Relaxed structures: ScB2N3

Films of ScB2N3 with (100) faces were cut to different thicknesses. Each has the bulk's composition, and bare surfaces. Indices refer to the conventional cell of the ordered crystal (C2/m). The in-plane lattice was held at the bulk's, and all atoms relaxed.

ScB2N3 (C2/m), relaxed in PBE (VASP):
{"group": "C2/m", "cell": {"a": 12.217, "b": 2.608, "c": 7.718, "beta": 116.99}, "sites": [["B", "4i", 0.1113, 0, 0.8816], ["B", "4i", 0.1638, 0.5, 0.192], ["N", "4i", 0.0651, 0, 0.6739], ["N", "4i", 0.1301, 0.5, 0.9866], ["N", "4i", 0.1782, 0, 0.2979], ["Sc", "4i", 0.1038, 0.5, 0.4748]]}

The (100) surface of ScB2N3 (C2/m), 5.3 Å film, relaxed in PBE (VASP):
12
Lattice="2.6083 0 0 0 7.7161 0 0 0 16.7532" pbc="T T F"
B 0 4.506 6.718
N 0 5.977 6.708
N 1.304 3.768 6.793
B 1.304 6.706 6.844
N 1.304 0.344 7.342
Sc 0 2.118 7.556
Sc 0 7.706 9.197
N 1.304 1.763 9.411
B 1.304 3.118 9.909
N 0 3.847 10.045
B 0 5.318 10.035
N 1.304 6.056 9.96

The (100) surface of ScB2N3 (C2/m), 10.6 Å film, relaxed in PBE (VASP):
24
Lattice="2.6083 0 0 0 7.7161 0 0 0 22.0614" pbc="T T F"
B 0 4.434 6.543
N 1.304 3.687 6.554
N 0 5.894 6.691
B 1.304 6.605 6.899
N 1.304 0.233 7.441
Sc 0 2.051 7.367
N 1.304 2.018 9.158
Sc 0 0.275 9.408
B 1.304 3.381 9.605
N 0 4.098 9.755
B 0 5.512 10.053
N 1.304 6.254 10.175
N 0 0.766 11.887
B 1.304 1.507 12.009
N 1.304 2.921 12.306
B 0 3.638 12.456
Sc 1.304 6.745 12.654
N 0 5.001 12.903
N 0 6.786 14.62
Sc 1.304 4.969 14.695
B 0 0.415 15.162
N 1.304 1.125 15.37
B 1.304 2.586 15.518
N 0 3.333 15.508

The (100) surface of ScB2N3 (C2/m), 15.9 Å film, relaxed in PBE (VASP):
36
Lattice="2.6083 0 0 0 7.7161 0 0 0 27.3696" pbc="T T F"
N 1.304 3.673 6.478
B 0 4.42 6.47
N 0 5.88 6.623
B 1.304 6.59 6.834
Sc 0 2.036 7.292
N 1.304 0.218 7.377
N 1.304 2.016 9.079
Sc 0 0.275 9.349
B 1.304 3.375 9.536
N 0 4.09 9.691
B 0 5.501 9.99
N 1.304 6.241 10.122
N 0 0.793 11.761
B 1.304 1.533 11.907
N 1.304 2.934 12.271
B 0 3.642 12.469
Sc 1.304 6.748 12.561
N 0 4.992 12.963
N 0 6.939 14.407
Sc 1.304 5.183 14.809
B 0 0.573 14.901
N 1.304 1.281 15.099
B 1.304 2.683 15.462
N 0 3.422 15.609
N 1.304 5.691 17.248
B 0 6.43 17.38
N 0 0.125 17.678
B 1.304 0.841 17.834
Sc 0 3.94 18.021
N 1.304 2.199 18.291
N 1.304 3.997 19.992
Sc 0 2.179 20.077
B 1.304 5.341 20.536
N 0 6.052 20.746
N 1.304 0.542 20.891
B 0 7.511 20.9
